Relaxed structures: YCoRuGe2

Films of YCoRuGe2 with (100) faces were cut to different thicknesses. Each has the bulk's composition, and bare surfaces. The in-plane lattice was held at the bulk's, and all atoms relaxed.

The (100) surface of YCoRuGe2 (I-4m2), 4.0 Å film, spin-polarized, relaxed in PBEsol:
10
Lattice="4.0415 0 0 0 9.9979 0 0 0 15.0208" pbc="T T F"
Ge 2.021 8.872 5.787
Ru 0 7.565 6.315
Ge 2.021 1.48 6.461
Y 2.021 4.686 7.078
Co 0 2.392 7.336
Co 2.021 7.391 7.685
Y 0 9.685 7.942
Ge 0 6.479 8.559
Ru 2.021 2.566 8.705
Ge 0 3.873 9.234

The (100) surface of YCoRuGe2 (I-4m2), 6.1 Å film, relaxed in PBEsol:
15
Lattice="4.0415 0 0 0 9.9979 0 0 0 17.0416" pbc="T T F"
Ge 2.021 1.346 6.373
Ge 2.021 8.706 6.425
Ru 0 7.458 6.511
Y 2.021 5.089 6.632
Co 0 2.395 6.736
Ru 2.021 2.485 8.521
Ge 0 3.796 8.521
Ge 0 6.293 8.521
Co 2.021 7.472 8.521
Y 0 9.95 8.521
Co 0 2.395 10.305
Y 2.021 5.089 10.409
Ru 0 7.458 10.53
Ge 2.021 8.706 10.616
Ge 2.021 1.346 10.669

The (100) surface of YCoRuGe2 (I-4m2), 8.1 Å film, relaxed in PBEsol:
20
Lattice="4.0415 0 0 0 9.9979 0 0 0 19.0625" pbc="T T F"
Ge 2.021 1.52 6.328
Ge 2.021 8.69 6.318
Ru 0 7.433 6.491
Y 2.021 4.828 6.662
Co 0 2.529 6.826
Y 0 9.989 8.284
Co 2.021 7.459 8.38
Ge 0 6.251 8.518
Ru 2.021 2.524 8.559
Ge 0 3.766 8.777
Ge 2.021 8.765 10.286
Ge 2.021 1.252 10.545
Ru 0 7.523 10.503
Co 0 2.46 10.683
Y 2.021 4.99 10.779
Co 2.021 7.528 12.237
Y 0 9.827 12.4
Ru 2.021 2.434 12.571
Ge 0 3.691 12.745
Ge 0 6.519 12.734

The (100) surface of YCoRuGe2 (I-4m2), 10.1 Å film, relaxed in PBEsol:
25
Lattice="4.0415 0 0 0 9.9979 0 0 0 21.0833" pbc="T T F"
Ge 2.021 1.396 6.324
Ge 2.021 8.697 6.399
Ru 0 7.431 6.538
Co 0 2.463 6.715
Y 2.021 5.003 6.664
Y 0 9.993 8.395
Ru 2.021 2.481 8.508
Co 2.021 7.5 8.504
Ge 0 3.739 8.618
Ge 0 6.271 8.566
Ge 2.021 1.253 10.542
Co 0 2.448 10.542
Y 2.021 5.015 10.542
Ru 0 7.549 10.542
Ge 2.021 8.758 10.542
Ge 0 3.739 12.465
Ge 0 6.271 12.517
Ru 2.021 2.481 12.575
Co 2.021 7.5 12.579
Y 0 9.993 12.689
Co 0 2.463 14.368
Y 2.021 5.003 14.42
Ru 0 7.431 14.545
Ge 2.021 8.697 14.684
Ge 2.021 1.396 14.76
